Relaxed structures: LaAl2Ge2

Biaxial strain was applied to LaAl2Ge2 in the (0001) plane. Positive strain is tensile. The atoms and the rest of the lattice relaxed, so that the only stress is the imposed one.

LaAl2Ge2 (P-3m1), -1.5% biaxial strain in the (0001) plane, relaxed in PBEsol (our DFT code):
{"group": "P-3m1", "cell": {"a": 4.21, "c": 7.044}, "sites": [["Al", "2d", "1/3", "2/3", 0.635], ["Ge", "2d", "1/3", "2/3", 0.269], ["La", "1a", 0, 0, 0]]}

LaAl2Ge2 (P-3m1), -1.5% biaxial strain in the (0001) plane, relaxed in PBE (CP2K):
{"group": "P-3m1", "cell": {"a": 4.283, "c": 7.127}, "sites": [["Al", "2d", "1/3", "2/3", 0.6358], ["Ge", "2d", "1/3", "2/3", 0.2721], ["La", "1a", 0, 0, 0]]}

LaAl2Ge2 (P-3m1), -0.75% biaxial strain in the (0001) plane, relaxed in PBEsol (our DFT code):
{"group": "P-3m1", "cell": {"a": 4.242, "c": 6.995}, "sites": [["Al", "2d", "1/3", "2/3", 0.6367], ["Ge", "2d", "1/3", "2/3", 0.269], ["La", "1a", 0, 0, 0]]}

LaAl2Ge2 (P-3m1), -0.75% biaxial strain in the (0001) plane, relaxed in PBE (CP2K):
{"group": "P-3m1", "cell": {"a": 4.316, "c": 7.079}, "sites": [["Al", "2d", "1/3", "2/3", 0.6376], ["Ge", "2d", "1/3", "2/3", 0.2722], ["La", "1a", 0, 0, 0]]}

LaAl2Ge2 (P-3m1), +0.75% biaxial strain in the (0001) plane, relaxed in PBEsol (our DFT code):
{"group": "P-3m1", "cell": {"a": 4.306, "c": 6.903}, "sites": [["Al", "2d", "1/3", "2/3", 0.6399], ["Ge", "2d", "1/3", "2/3", 0.2686], ["La", "1a", 0, 0, 0]]}

LaAl2Ge2 (P-3m1), +0.75% biaxial strain in the (0001) plane, relaxed in PBE (CP2K):
{"group": "P-3m1", "cell": {"a": 4.381, "c": 6.991}, "sites": [["Al", "2d", "1/3", "2/3", 0.6409], ["Ge", "2d", "1/3", "2/3", 0.2721], ["La", "1a", 0, 0, 0]]}

LaAl2Ge2 (P-3m1), +1.5% biaxial strain in the (0001) plane, relaxed in PBEsol (our DFT code):
{"group": "P-3m1", "cell": {"a": 4.338, "c": 6.858}, "sites": [["Al", "2d", "1/3", "2/3", 0.6414], ["Ge", "2d", "1/3", "2/3", 0.2683], ["La", "1a", 0, 0, 0]]}

LaAl2Ge2 (P-3m1), +1.5% biaxial strain in the (0001) plane, relaxed in r2SCAN (our DFT code):
{"group": "P-3m1", "cell": {"a": 4.348, "c": 6.988}, "sites": [["Al", "2d", "1/3", "2/3", 0.6379], ["Ge", "2d", "1/3", "2/3", 0.2725], ["La", "1a", 0, 0, 0]]}

LaAl2Ge2 (P-3m1), +1.5% biaxial strain in the (0001) plane, relaxed in PBE (CP2K):
{"group": "P-3m1", "cell": {"a": 4.414, "c": 6.95}, "sites": [["Al", "2d", "1/3", "2/3", 0.6425], ["Ge", "2d", "1/3", "2/3", 0.272], ["La", "1a", 0, 0, 0]]}

LaAl2Ge2 (P-3m1), +1.5% biaxial strain in the (0001) plane, other dimensions held, relaxed in PBEsol (our DFT code):
{"group": "P-3m1", "cell": {"a": 4.338, "c": 6.948}, "sites": [["Al", "2d", "1/3", "2/3", 0.6399], ["Ge", "2d", "1/3", "2/3", 0.2692], ["La", "1a", 0, 0, 0]]}

LaAl2Ge2 (P-3m1), +1.5% biaxial strain in the (0001) plane, other dimensions held, relaxed in PBE (CP2K):
{"group": "P-3m1", "cell": {"a": 4.414, "c": 7.034}, "sites": [["Al", "2d", "1/3", "2/3", 0.641], ["Ge", "2d", "1/3", "2/3", 0.2728], ["La", "1a", 0, 0, 0]]}
